Relaxed structures: Ge2SSe2Te

In Ge2SSe2Te, every Ge atom was replaced by Zr or Pt. Each began in the structure of Ge2SSe2Te, and the atoms and the lattice relaxed within its symmetry.

Ge2SSe2Te (P3m1), relaxed in rVV10 (our DFT code):
{"group": "P3m1", "cell": {"a": 3.625, "c": 12.944}, "sites": [["Ge", "1b", "1/3", "2/3", 0.6148], ["Ge", "1c", "2/3", "1/3", 0.1647], ["S", "1b", "1/3", "2/3", 0.2671], ["Se", "1a", 0, 0, 0.4951], ["Se", "1c", "2/3", "1/3", 0.736], ["Te", "1a", 0, 0, 0.9722]]}

Ge2SSe2Te (P3m1), relaxed in optB86b-vdW (VASP):
{"group": "P3m1", "cell": {"a": 3.562, "c": 12.749}, "sites": [["Ge", "1b", "1/3", "2/3", 0.6162], ["Ge", "1c", "2/3", "1/3", 0.158], ["S", "1b", "1/3", "2/3", 0.2621], ["Se", "1a", 0, 0, 0.4963], ["Se", "1c", "2/3", "1/3", 0.7373], ["Te", "1a", 0, 0, 0.9802]]}

Ge2SSe2Te (P3m1), relaxed in BEEF-vdW (VASP) (doubtful: it relaxed to a cell whose proportions differ from the given one's by over 8%):
{"group": "P3m1", "cell": {"a": 3.605, "c": 13.733}, "sites": [["Ge", "1b", "1/3", "2/3", 0.621], ["Ge", "1c", "2/3", "1/3", 0.1544], ["S", "1b", "1/3", "2/3", 0.25], ["Se", "1a", 0, 0, 0.5098], ["Se", "1c", "2/3", "1/3", 0.733], ["Te", "1a", 0, 0, 0.9819]]}

Ge2SSe2Te (P3m1), relaxed in rev-vdW-DF2 (CP2K):
{"group": "P3m1", "cell": {"a": 3.601, "c": 12.857}, "sites": [["Ge", "1b", "1/3", "2/3", 0.6143], ["Ge", "1c", "2/3", "1/3", 0.1637], ["S", "1b", "1/3", "2/3", 0.2675], ["Se", "1a", 0, 0, 0.4941], ["Se", "1c", "2/3", "1/3", 0.7357], ["Te", "1a", 0, 0, 0.9746]]}

Zr2SSe2Te (P3m1), relaxed in r2SCAN+rVV10 (our DFT code):
{"group": "P3m1", "cell": {"a": 3.808, "c": 12.69}, "sites": [["S", "1b", "1/3", "2/3", 0.2503], ["Se", "1a", 0, 0, 0.4947], ["Se", "1c", "2/3", "1/3", 0.7409], ["Te", "1a", 0, 0, 0.9977], ["Zr", "1b", "1/3", "2/3", 0.6178], ["Zr", "1c", "2/3", "1/3", 0.1485]]}

Zr2SSe2Te (P3m1), relaxed in optB86b-vdW (VASP):
{"group": "P3m1", "cell": {"a": 3.776, "c": 12.649}, "sites": [["S", "1b", "1/3", "2/3", 0.2522], ["Se", "1a", 0, 0, 0.4924], ["Se", "1c", "2/3", "1/3", 0.7442], ["Te", "1a", 0, 0, 0.9945], ["Zr", "1b", "1/3", "2/3", 0.6183], ["Zr", "1c", "2/3", "1/3", 0.1485]]}

Zr2SSe2Te (P3m1), relaxed in BEEF-vdW (VASP):
{"group": "P3m1", "cell": {"a": 3.83, "c": 13.551}, "sites": [["S", "1b", "1/3", "2/3", 0.2431], ["Se", "1a", 0, 0, 0.5014], ["Se", "1c", "2/3", "1/3", 0.735], ["Te", "1a", 0, 0, 0.0044], ["Zr", "1b", "1/3", "2/3", 0.6182], ["Zr", "1c", "2/3", "1/3", 0.1479]]}

Zr2SSe2Te (P3m1), relaxed in rev-vdW-DF2 (CP2K):
{"group": "P3m1", "cell": {"a": 3.801, "c": 12.712}, "sites": [["S", "1b", "1/3", "2/3", 0.2528], ["Se", "1a", 0, 0, 0.4915], ["Se", "1c", "2/3", "1/3", 0.7424], ["Te", "1a", 0, 0, 0.9963], ["Zr", "1b", "1/3", "2/3", 0.6169], ["Zr", "1c", "2/3", "1/3", 0.15]]}

Pt2SSe2Te (P3m1), relaxed in r2SCAN+rVV10 (our DFT code):
{"group": "P3m1", "cell": {"a": 3.74, "c": 11.084}, "sites": [["Pt", "1b", "1/3", "2/3", 0.6152], ["Pt", "1c", "2/3", "1/3", 0.1428], ["S", "1b", "1/3", "2/3", 0.2518], ["Se", "1a", 0, 0, 0.4978], ["Se", "1c", "2/3", "1/3", 0.7317], ["Te", "1a", 0, 0, 0.0107]]}

Pt2SSe2Te (P3m1), relaxed in rVV10 (our DFT code):
{"group": "P3m1", "cell": {"a": 3.825, "c": 10.94}, "sites": [["Pt", "1b", "1/3", "2/3", 0.6155], ["Pt", "1c", "2/3", "1/3", 0.143], ["S", "1b", "1/3", "2/3", 0.2546], ["Se", "1a", 0, 0, 0.4943], ["Se", "1c", "2/3", "1/3", 0.7357], ["Te", "1a", 0, 0, 0.0068]]}

Pt2SSe2Te (P3m1), relaxed in optB86b-vdW (VASP):
{"group": "P3m1", "cell": {"a": 3.772, "c": 10.781}, "sites": [["Pt", "1b", "1/3", "2/3", 0.6157], ["Pt", "1c", "2/3", "1/3", 0.1433], ["S", "1b", "1/3", "2/3", 0.2544], ["Se", "1a", 0, 0, 0.4943], ["Se", "1c", "2/3", "1/3", 0.7359], ["Te", "1a", 0, 0, 0.0064]]}

Pt2SSe2Te (P3m1), relaxed in BEEF-vdW (VASP):
{"group": "P3m1", "cell": {"a": 3.798, "c": 11.695}, "sites": [["Pt", "1b", "1/3", "2/3", 0.617], ["Pt", "1c", "2/3", "1/3", 0.1405], ["S", "1b", "1/3", "2/3", 0.2445], ["Se", "1a", 0, 0, 0.5045], ["Se", "1c", "2/3", "1/3", 0.729], ["Te", "1a", 0, 0, 0.0145]]}

Pt2SSe2Te (P3m1), relaxed in rev-vdW-DF2 (CP2K):
{"group": "P3m1", "cell": {"a": 3.784, "c": 11.013}, "sites": [["Pt", "1b", "1/3", "2/3", 0.6139], ["Pt", "1c", "2/3", "1/3", 0.1463], ["S", "1b", "1/3", "2/3", 0.2547], ["Se", "1a", 0, 0, 0.4941], ["Se", "1c", "2/3", "1/3", 0.7326], ["Te", "1a", 0, 0, 0.0084]]}

Zr2SSe2Te (P3m1), held on the lattice of Ge2SSe2Te, relaxed in r2SCAN+rVV10 (our DFT code):
{"group": "P3m1", "cell": {"a": 3.592, "c": 12.577}, "sites": [["S", "1b", "1/3", "2/3", 0.2599], ["Se", "1a", 0, 0, 0.4866], ["Se", "1c", "2/3", "1/3", 0.7486], ["Te", "1a", 0, 0, 0.9892], ["Zr", "1b", "1/3", "2/3", 0.6176], ["Zr", "1c", "2/3", "1/3", 0.1482]]}

Zr2SSe2Te (P3m1), held on the lattice of Ge2SSe2Te, relaxed in rVV10 (our DFT code):
{"group": "P3m1", "cell": {"a": 3.625, "c": 12.947}, "sites": [["S", "1b", "1/3", "2/3", 0.2591], ["Se", "1a", 0, 0, 0.4869], ["Se", "1c", "2/3", "1/3", 0.7474], ["Te", "1a", 0, 0, 0.9904], ["Zr", "1b", "1/3", "2/3", 0.6171], ["Zr", "1c", "2/3", "1/3", 0.149]]}

Zr2SSe2Te (P3m1), held on the lattice of Ge2SSe2Te, relaxed in optB86b-vdW (VASP):
{"group": "P3m1", "cell": {"a": 3.562, "c": 12.75}, "sites": [["S", "1b", "1/3", "2/3", 0.2609], ["Se", "1a", 0, 0, 0.4857], ["Se", "1c", "2/3", "1/3", 0.7501], ["Te", "1a", 0, 0, 0.9875], ["Zr", "1b", "1/3", "2/3", 0.6178], ["Zr", "1c", "2/3", "1/3", 0.148]]}

Zr2SSe2Te (P3m1), held on the lattice of Ge2SSe2Te, relaxed in BEEF-vdW (VASP) (doubtful: it relaxed to a cell whose proportions differ from the given one's by over 8%):
{"group": "P3m1", "cell": {"a": 3.605, "c": 13.742}, "sites": [["S", "1b", "1/3", "2/3", 0.2488], ["Se", "1a", 0, 0, 0.4976], ["Se", "1c", "2/3", "1/3", 0.7425], ["Te", "1a", 0, 0, 0.996], ["Zr", "1b", "1/3", "2/3", 0.6199], ["Zr", "1c", "2/3", "1/3", 0.1451]]}

Zr2SSe2Te (P3m1), held on the lattice of Ge2SSe2Te, relaxed in rev-vdW-DF2 (CP2K):
{"group": "P3m1", "cell": {"a": 3.601, "c": 12.862}, "sites": [["S", "1b", "1/3", "2/3", 0.2601], ["Se", "1a", 0, 0, 0.4861], ["Se", "1c", "2/3", "1/3", 0.7475], ["Te", "1a", 0, 0, 0.9902], ["Zr", "1b", "1/3", "2/3", 0.6168], ["Zr", "1c", "2/3", "1/3", 0.1493]]}
